W3Mn (R-3m)

The starting structure is that of W (Im-3m), with 1/4 of the W replaced by Mn in one ordered arrangement.

How was it computed?
Structure relaxed by LDA in the program Quantum ESPRESSO. Relaxed separately: the machine-learned potential MACE-MPA-0.

Computing times, on virtual CPUs of a shared server
Method | k-points | One run
LDA (Quantum ESPRESSO) | 14×14×14 | 2.1 min on 16 CPUs
MACE-MPA-0 | n/a | under 1 s on 1 CPU
One run is the wall time to compute the 4-atom cell from scratch, at fixed geometry with those k-points, plus any analysis of its bands, orbitals and charges, which differs between methods.

The density of states is a broadened average over interpolated bands, and can be 20% or more from the value at the Fermi level itself. The formation energy's elemental references include antiferromagnetic fcc Mn. The Fermi velocity is from interpolated bands, which at times puts it 10 to 20% too low. Bulk W3Mn was computed with parallel spins. At its relaxed geometry under LDA, one antiparallel start ends about 40 meV per magnetic atom higher, and no other order was tried.

Where are the atoms?
The crystal is trigonal (R-3m). Its primitive cell in extended XYZ format, in Å:
4
Lattice="0 0 2.6669 0 -4.98 0.889 4.3128 2.49 0.889" pbc="T T T"
Mn 0 0 0
W 2.156 1.245 1.778
W 2.156 -1.245 0.889
W 0 -2.49 1.778

What does the calculation predict?
Property | LDA | MACE-MPA-0
Formation energy (eV/atom) | 0.127 | 0.082
Spin moment per atom (μB) | 0.28 | n/a
Volume per atom (Å³) | 14.32 | 15.22
Bulk modulus (GPa) | n/a | 277
Density of states at E_F (states/eV per atom) | 0.81 | n/a
Mean Fermi velocity (10⁵ m/s) | 4.7 | n/a

It has no band gap in LDA, and the states at the Fermi level are mainly Mn d and W d.

What is known of its stability?
At 0 K, MACE-MPA-0 finds no imaginary vibration in a supercell of 64 atoms. In LDA it is unstable against its elements.